Relaxed structures: Ti2NbMo5

In Ti2NbMo5, one Nb atom in 4 was replaced by Zr or Ta. All runs used one cell of 32 atoms, in which the atoms and the lattice relaxed.

Ti2NbMo5 (I4/mmm), relaxed in r2SCAN+SOC (our DFT code):
{"group": "I4/mmm", "cell": {"a": 6.334, "c": 6.323}, "sites": [["Mo", "2b", 0, 0, 0.5], ["Mo", "8f", 0.25, 0.25, 0.25], ["Nb", "2a", 0, 0, 0], ["Ti", "4c", 0, 0.5, 0]]}

Ti2NbMo5 (I4/mmm), relaxed in mBEEF (VASP):
{"group": "I4/mmm", "cell": {"a": 6.294, "c": 6.291}, "sites": [["Mo", "2b", 0, 0, 0.5], ["Mo", "8f", 0.25, 0.25, 0.25], ["Nb", "2a", 0, 0, 0], ["Ti", "4c", 0, 0.5, 0]]}

Ti2NbMo5 (I4/mmm), relaxed in HSE06 (our DFT code):
{"group": "I4/mmm", "cell": {"a": 6.305, "c": 6.292}, "sites": [["Mo", "2b", 0, 0, 0.5], ["Mo", "8f", 0.25, 0.25, 0.25], ["Nb", "2a", 0, 0, 0], ["Ti", "4c", 0, 0.5, 0]]}

Zr substituting for Nb in Ti2NbMo5 (I4/mmm), 1 in 4, relaxed in r2SCAN (our DFT code):
{"group": "I4/mmm", "cell": {"a": 8.977, "c": 12.671}, "sites": [["Mo", "4c", 0, 0.5, 0], ["Mo", "4e", 0, 0, 0.2506], ["Mo", "16n", 0, 0.2492, 0.3755], ["Mo", "16n", 0, 0.2532, 0.1268], ["Nb", "2b", 0, 0, 0.5], ["Nb", "4d", 0, 0.5, 0.25], ["Ti", "8f", 0.25, 0.25, 0.25], ["Ti", "8h", 0.2496, 0.2496, 0.5], ["Zr", "2a", 0, 0, 0]]}

Zr substituting for Nb in Ti2NbMo5 (I4/mmm), 1 in 4, relaxed in PBEsol (our DFT code):
{"group": "I4/mmm", "cell": {"a": 8.903, "c": 12.583}, "sites": [["Mo", "4c", 0, 0.5, 0], ["Mo", "4e", 0, 0, 0.2507], ["Mo", "16n", 0, 0.2494, 0.3754], ["Mo", "16n", 0, 0.2527, 0.1266], ["Nb", "2b", 0, 0, 0.5], ["Nb", "4d", 0, 0.5, 0.25], ["Ti", "8f", 0.25, 0.25, 0.25], ["Ti", "8h", 0.2495, 0.2495, 0.5], ["Zr", "2a", 0, 0, 0]]}

Zr substituting for Nb in Ti2NbMo5 (I4/mmm), 1 in 4, relaxed in r2SCAN+SOC (our DFT code):
{"group": "I4/mmm", "cell": {"a": 8.977, "c": 12.67}, "sites": [["Mo", "4c", 0, 0.5, 0], ["Mo", "4e", 0, 0, 0.2506], ["Mo", "16n", 0, 0.2492, 0.3755], ["Mo", "16n", 0, 0.2532, 0.1268], ["Nb", "2b", 0, 0, 0.5], ["Nb", "4d", 0, 0.5, 0.25], ["Ti", "8f", 0.25, 0.25, 0.25], ["Ti", "8h", 0.2496, 0.2496, 0.5], ["Zr", "2a", 0, 0, 0]]}

Zr substituting for Nb in Ti2NbMo5 (I4/mmm), 1 in 4, relaxed in mBEEF (VASP):
{"group": "I4/mmm", "cell": {"a": 8.921, "c": 12.608}, "sites": [["Mo", "4c", 0, 0.5, 0], ["Mo", "4e", 0, 0, 0.2507], ["Mo", "16n", 0, 0.2492, 0.3755], ["Mo", "16n", 0, 0.2533, 0.1268], ["Nb", "2b", 0, 0, 0.5], ["Nb", "4d", 0, 0.5, 0.25], ["Ti", "8f", 0.25, 0.25, 0.25], ["Ti", "8h", 0.2496, 0.2496, 0.5], ["Zr", "2a", 0, 0, 0]]}

Zr substituting for Nb in Ti2NbMo5 (I4/mmm), 1 in 4, relaxed in HSE06 (our DFT code):
{"group": "I4/mmm", "cell": {"a": 8.942, "c": 12.597}, "sites": [["Mo", "4c", 0, 0.5, 0], ["Mo", "4e", 0, 0, 0.2504], ["Mo", "16n", 0, 0.249, 0.3756], ["Mo", "16n", 0, 0.2536, 0.127], ["Nb", "2b", 0, 0, 0.5], ["Nb", "4d", 0, 0.5, 0.25], ["Ti", "8f", 0.25, 0.25, 0.25], ["Ti", "8h", 0.2498, 0.2498, 0.5], ["Zr", "2a", 0, 0, 0]]}

Ta substituting for Nb in Ti2NbMo5 (I4/mmm), 1 in 4, relaxed in r2SCAN (our DFT code):
{"group": "I4/mmm", "cell": {"a": 8.959, "c": 12.643}, "sites": [["Mo", "4c", 0, 0.5, 0], ["Mo", "4e", 0, 0, 0.2492], ["Mo", "16n", 0, 0.2496, 0.3751], ["Mo", "16n", 0, 0.2507, 0.1251], ["Nb", "2b", 0, 0, 0.5], ["Nb", "4d", 0, 0.5, 0.25], ["Ta", "2a", 0, 0, 0], ["Ti", "8f", 0.25, 0.25, 0.25], ["Ti", "8h", 0.2491, 0.2491, 0]]}

Ta substituting for Nb in Ti2NbMo5 (I4/mmm), 1 in 4, relaxed in PBEsol (our DFT code):
{"group": "I4/mmm", "cell": {"a": 8.889, "c": 12.555}, "sites": [["Mo", "4c", 0, 0.5, 0], ["Mo", "4e", 0, 0, 0.2494], ["Mo", "16n", 0, 0.2497, 0.3751], ["Mo", "16n", 0, 0.2506, 0.1252], ["Nb", "2b", 0, 0, 0.5], ["Nb", "4d", 0, 0.5, 0.25], ["Ta", "2a", 0, 0, 0], ["Ti", "8f", 0.25, 0.25, 0.25], ["Ti", "8h", 0.2493, 0.2493, 0]]}

Ta substituting for Nb in Ti2NbMo5 (I4/mmm), 1 in 4, relaxed in r2SCAN+SOC (our DFT code):
{"group": "I4/mmm", "cell": {"a": 8.959, "c": 12.642}, "sites": [["Mo", "4c", 0, 0.5, 0], ["Mo", "4e", 0, 0, 0.2492], ["Mo", "16n", 0, 0.2496, 0.3751], ["Mo", "16n", 0, 0.2506, 0.1251], ["Nb", "2b", 0, 0, 0.5], ["Nb", "4d", 0, 0.5, 0.25], ["Ta", "2a", 0, 0, 0], ["Ti", "8f", 0.25, 0.25, 0.25], ["Ti", "8h", 0.2491, 0.2491, 0]]}

Ta substituting for Nb in Ti2NbMo5 (I4/mmm), 1 in 4, relaxed in mBEEF (VASP):
{"group": "I4/mmm", "cell": {"a": 8.902, "c": 12.575}, "sites": [["Mo", "4c", 0, 0.5, 0], ["Mo", "4e", 0, 0, 0.2494], ["Mo", "16n", 0, 0.2498, 0.3751], ["Mo", "16n", 0, 0.2503, 0.125], ["Nb", "2b", 0, 0, 0.5], ["Nb", "4d", 0, 0.5, 0.25], ["Ta", "2a", 0, 0, 0], ["Ti", "8f", 0.25, 0.25, 0.25], ["Ti", "8h", 0.2493, 0.2493, 0]]}

Ta substituting for Nb in Ti2NbMo5 (I4/mmm), 1 in 4, relaxed in HSE06 (our DFT code):
{"group": "I4/mmm", "cell": {"a": 8.921, "c": 12.581}, "sites": [["Mo", "4c", 0, 0.5, 0], ["Mo", "4e", 0, 0, 0.2492], ["Mo", "16n", 0, 0.2493, 0.3751], ["Mo", "16n", 0, 0.2512, 0.1253], ["Nb", "2b", 0, 0, 0.5], ["Nb", "4d", 0, 0.5, 0.25], ["Ta", "2a", 0, 0, 0], ["Ti", "8f", 0.25, 0.25, 0.25], ["Ti", "8h", 0.2488, 0.2488, 0]]}
